Relaxed structures: In2AlN3

One point defect at a time was put into In2AlN3: N vacancy (site 6 of 6); In-on-Al antisite (site 2 of 2); In vacancy (site 3 of 4). The perfect cell has 36 atoms. Its lattice was held, and the atoms relaxed.

A neutral N vacancy (site 6 of 6) in In2AlN3 (P3m1), 36-atom cell, spin-polarized, relaxed in r2SCAN (VASP):
{"group": "P31m", "cell": {"a": 5.886, "c": 16.623}, "sites": [["Al", "1a", 0, 0, 0.9888], ["Al", "2b", "1/3", "2/3", 0.9898], ["Al", "3c", 0, 0.374, 0.8442], ["In", "1a", 0, 0, 0.3277], ["In", "1a", 0, 0, 0.7073], ["In", "2b", "1/3", "2/3", 0.3307], ["In", "2b", "1/3", "2/3", 0.6785], ["In", "3c", 0, 0.3278, 0.5085], ["In", "3c", 0, 0.3333, 0.1509], ["N", "1a", 0, 0, 0.1006], ["N", "1a", 0, 0, 0.4562], ["N", "2b", "1/3", "2/3", 0.1009], ["N", "2b", "1/3", "2/3", 0.4607], ["N", "2b", "1/3", "2/3", 0.814], ["N", "3c", 0, 0.3185, 0.6391], ["N", "3c", 0, 0.3316, 0.9555], ["N", "3c", 0, 0.3352, 0.28]]}

A neutral N vacancy (site 6 of 6) in In2AlN3 (P3m1), 36-atom cell, spin-polarized, relaxed in PBEsol (VASP) (doubtful):
{"group": "P31m", "cell": {"a": 5.877, "c": 16.589}, "sites": [["Al", "1a", 0, 0, 0.0111], ["Al", "2b", "1/3", "2/3", 0.0104], ["Al", "3c", 0, 0.6276, 0.1565], ["In", "1a", 0, 0, 0.2936], ["In", "1a", 0, 0, 0.6723], ["In", "2b", "1/3", "2/3", 0.3222], ["In", "2b", "1/3", "2/3", 0.6689], ["In", "3c", 0, 0.6665, 0.8485], ["In", "3c", 0, 0.6726, 0.4916], ["N", "1a", 0, 0, 0.5437], ["N", "1a", 0, 0, 0.8988], ["N", "2b", "1/3", "2/3", 0.1869], ["N", "2b", "1/3", "2/3", 0.5386], ["N", "2b", "1/3", "2/3", 0.8987], ["N", "3c", 0, 0.6645, 0.7196], ["N", "3c", 0, 0.669, 0.0448], ["N", "3c", 0, 0.6821, 0.3606]]}

A neutral In-on-Al antisite (site 2 of 2) in In2AlN3 (P3m1), 36-atom cell, relaxed in r2SCAN (VASP):
{"group": "P31m", "cell": {"a": 5.886, "c": 16.623}, "sites": [["Al", "2b", "1/3", "2/3", 0.8468], ["Al", "3c", 0, 0.6633, 0.994], ["In", "1a", 0, 0, 0.1495], ["In", "1a", 0, 0, 0.5084], ["In", "1a", 0, 0, 0.8416], ["In", "2b", "1/3", "2/3", 0.1536], ["In", "2b", "1/3", "2/3", 0.5029], ["In", "3c", 0, 0.6587, 0.6812], ["In", "3c", 0, 0.6695, 0.3285], ["N", "1a", 0, 0, 0.2792], ["N", "1a", 0, 0, 0.6395], ["N", "1a", 0, 0, 0.9693], ["N", "2b", "1/3", "2/3", 0.2827], ["N", "2b", "1/3", "2/3", 0.6314], ["N", "2b", "1/3", "2/3", 0.9605], ["N", "3c", 0, 0.6291, 0.8119], ["N", "3c", 0, 0.6631, 0.1057], ["N", "3c", 0, 0.6705, 0.4578]]}

A neutral In-on-Al antisite (site 2 of 2) in In2AlN3 (P3m1), 36-atom cell, relaxed in PBEsol (VASP):
{"group": "P31m", "cell": {"a": 5.877, "c": 16.589}, "sites": [["Al", "2b", "1/3", "2/3", 0.1538], ["Al", "3c", 0, 0.3367, 0.0062], ["In", "1a", 0, 0, 0.1586], ["In", "1a", 0, 0, 0.4917], ["In", "1a", 0, 0, 0.85], ["In", "2b", "1/3", "2/3", 0.4971], ["In", "2b", "1/3", "2/3", 0.846], ["In", "3c", 0, 0.3306, 0.6713], ["In", "3c", 0, 0.3409, 0.3191], ["N", "1a", 0, 0, 0.0307], ["N", "1a", 0, 0, 0.361], ["N", "1a", 0, 0, 0.7204], ["N", "2b", "1/3", "2/3", 0.0395], ["N", "2b", "1/3", "2/3", 0.3687], ["N", "2b", "1/3", "2/3", 0.7171], ["N", "3c", 0, 0.3296, 0.5422], ["N", "3c", 0, 0.3368, 0.8938], ["N", "3c", 0, 0.3693, 0.1885]]}

A neutral In vacancy (site 3 of 4) in In2AlN3 (P3m1), 36-atom cell, spin-polarized, relaxed in r2SCAN (VASP):
{"group": "P31m", "cell": {"a": 5.886, "c": 16.623}, "sites": [["Al", "1a", 0, 0, 0.9885], ["Al", "2b", "1/3", "2/3", 0.9886], ["Al", "3c", 0, 0.3332, 0.8465], ["In", "1a", 0, 0, 0.6839], ["In", "2b", "1/3", "2/3", 0.3359], ["In", "2b", "1/3", "2/3", 0.6844], ["In", "3c", 0, 0.3266, 0.507], ["In", "3c", 0, 0.3322, 0.1476], ["N", "1a", 0, 0, 0.1013], ["N", "1a", 0, 0, 0.46], ["N", "1a", 0, 0, 0.8168], ["N", "2b", "1/3", "2/3", 0.1011], ["N", "2b", "1/3", "2/3", 0.4621], ["N", "2b", "1/3", "2/3", 0.8171], ["N", "3c", 0, 0.333, 0.9592], ["N", "3c", 0, 0.3341, 0.6376], ["N", "3c", 0, 0.3627, 0.2762]]}

A neutral In vacancy (site 3 of 4) in In2AlN3 (P3m1), 36-atom cell, spin-polarized, relaxed in PBEsol (VASP):
{"group": "P31m", "cell": {"a": 5.877, "c": 16.589}, "sites": [["Al", "1a", 0, 0, 0.0109], ["Al", "2b", "1/3", "2/3", 0.0109], ["Al", "3c", 0, 0.667, 0.154], ["In", "1a", 0, 0, 0.317], ["In", "2b", "1/3", "2/3", 0.3156], ["In", "2b", "1/3", "2/3", 0.6671], ["In", "3c", 0, 0.6679, 0.8501], ["In", "3c", 0, 0.6702, 0.4936], ["N", "1a", 0, 0, 0.1844], ["N", "1a", 0, 0, 0.5365], ["N", "1a", 0, 0, 0.8978], ["N", "2b", "1/3", "2/3", 0.1835], ["N", "2b", "1/3", "2/3", 0.5393], ["N", "2b", "1/3", "2/3", 0.8979], ["N", "3c", 0, 0.6432, 0.7228], ["N", "3c", 0, 0.6651, 0.363], ["N", "3c", 0, 0.667, 0.0409]]}
